RuRh2Ag (P4/mmm)

This crystal was modelled from RuRh2Pt (P4/mmm) by replacing Pt by Ag.

How was it computed?
Structure relaxed by r2SCAN in our DFT code. Relaxed separately: PBEsol (our DFT code).

Computing times, on virtual CPUs of a shared AMD EPYC server
Method | k-points | One run
r2SCAN (our DFT code) | 15×15×5 | 39 s on 1 CPU
PBEsol (our DFT code) | 15×15×5 | 32 s on 1 CPU
SCAN (VASP) | 15×15×5 | not given
mBEEF (VASP) | 15×15×5 | not given
HSE06 (our DFT code) | 12×12×4 | 51 s on 4 CPUs
HSE12s (our DFT code) | 12×12×4 | 84 s on 4 CPUs
PBEsol+DMFT (w2dynamics) | 22×22×8 | not given
One run is the wall time to compute the 4-atom cell from scratch, at fixed geometry with those k-points, plus any analysis of its bands, orbitals and charges, which differs between methods. DMFT's k-points and times are for primitive cells, which can have fewer atoms, and one run covers its bands and all the iterations of its loop.

The plasma energy is the unscreened one, from the bands' slopes on the Fermi surface, which was sampled on a fine grid of its own, and not on the k-mesh. It is not the plasmon's energy, which is shifted by transitions between bands. Among metals that have been measured, Drude fits to optical data mostly come within 10% of such values for simple and noble metals. They are up to about 40% lower for transition metals and their compounds, and lower still for strongly correlated ones. The mean over directions is a root mean square. The resistivity is only the part that phonons cause in a perfect, ordered crystal, by the Boltzmann equation with harmonic phonons and no thermal expansion. In tests, half of 74 compounds measured 1.1 to 2 times r2SCAN's value, or 1.2 to 2.1 times PBEsol's, in part from their defects. A quarter measured more, carbides often several times as much, and a few about a third less than was computed. The mean over directions is the inverse of the mean conductivity, and is near a polycrystal's value.

Where are the atoms?
Tetragonal, P4/mmm (No. 123), with a = 2.722 Å, c = 7.837 Å
Ru 1a (0, 0, 0)
Rh 2h (1/2, 1/2, 0.229)
Ag 1b (0, 0, 1/2)

What does the calculation predict?
Property | r2SCAN | PBEsol
Formation energy (eV/atom) | 0.123 | 0.121
Volume per atom (Å³) | 14.52 | 14.22
Resistivity from phonons at 300 K (mean over directions), in μΩ cm | n/a | 9.85
Drude plasma energy (mean over directions), in eV | 6.79 | 6.75

It has no band gap in r2SCAN, and the states at the Fermi level are mainly Rh d and Ru d. It has none in HSE06 or HSE12s either. Dynamical mean-field theory (PBEsol+DMFT in w2dynamics; U = 4.5 eV and J = 0.67 eV on Rh d; U = 4.7 eV and J = 0.62 eV on Ru d) describes the paramagnet at 600 K. Such results depend on U and J. The paramagnet is a Fermi liquid. It has a mass enhancement of 1.2 and no large unscreened d moment.

What is known of its stability?
At 0 K, r2SCAN finds an imaginary vibration in a supercell of 200 atoms, which may only come from too few k-points, though PBEsol finds no imaginary vibration in a supercell of 200 atoms. In r2SCAN it is unstable against its elements.